Relaxed structures: LiFeAs

In LiFeAs, one As atom in 8 was replaced by P or Sn. All runs used one cell of 24 atoms, in which the atoms and the lattice relaxed.

Sn substituting for As in LiFeAs (P4/nmm), 1 in 8, spin-polarized, relaxed in PBE (VASP):
{"group": "I4mm", "cell": {"a": 7.388, "c": 13.04}, "sites": [["As", "2a", 0, 0, 0.6345], ["As", "4b", 0, 0.5, 0.1301], ["As", "8c", 0.25, 0.25, 0.8718], ["Fe", "8d", 0, 0.2518, 0.7517], ["Fe", "8d", 0, 0.2546, 0.2527], ["Li", "2a", 0, 0, 0.4187], ["Li", "2a", 0, 0, 0.9063], ["Li", "4b", 0, 0.5, 0.4223], ["Li", "8c", 0.2383, 0.2383, 0.5792], ["Sn", "2a", 0, 0, 0.114]]}
